Relaxed structures: Ti2PtZn

Films of Ti2PtZn with (110) faces were cut to different thicknesses. Each has the bulk's composition, and bare surfaces. The in-plane lattice was held at the bulk's, and all atoms relaxed.

The (110) surface of Ti2PtZn (P4mm), 4.6 Å film, relaxed in PBE (Quantum ESPRESSO):
8
Lattice="6.0477 0 0 0 4.5706 0 0 0 15.2829" pbc="T T F"
Zn 0.699 2.285 6.135
Pt 5.329 0 6.632
Ti 3.966 2.285 6.555
Ti 2.101 0 6.818
Ti 2.101 2.285 8.465
Ti 3.966 0 8.728
Pt 5.329 2.285 8.651
Zn 0.699 0 9.148

The (110) surface of Ti2PtZn (P4mm), 6.8 Å film, relaxed in PBE (Quantum ESPRESSO):
12
Lattice="6.0477 0 0 0 4.5706 0 0 0 17.5658" pbc="T T F"
Zn 0.741 2.285 6.274
Ti 2.168 0 6.6
Pt 5.29 0 6.585
Ti 3.954 2.285 6.597
Zn 0.685 0 8.783
Ti 3.85 0 8.783
Ti 2.157 2.285 8.783
Pt 5.288 2.285 8.783
Ti 2.168 0 10.966
Pt 5.29 0 10.981
Ti 3.954 2.285 10.969
Zn 0.741 2.285 11.292

The (110) surface of Ti2PtZn (P4mm), 9.1 Å film, relaxed in PBE (Quantum ESPRESSO):
16
Lattice="6.0477 0 0 0 4.5706 0 0 0 19.8487" pbc="T T F"
Zn 0.705 2.285 6.179
Ti 3.993 2.285 6.534
Ti 2.127 0 6.661
Pt 5.339 0 6.658
Ti 2.176 2.285 8.559
Pt 5.278 2.285 8.686
Ti 3.83 0 8.83
Zn 0.742 0 8.937
Zn 0.742 2.285 10.912
Ti 3.83 2.285 11.019
Pt 5.278 0 11.162
Ti 2.176 0 11.29
Ti 2.127 2.285 13.188
Pt 5.339 2.285 13.191
Ti 3.993 0 13.315
Zn 0.705 0 13.67
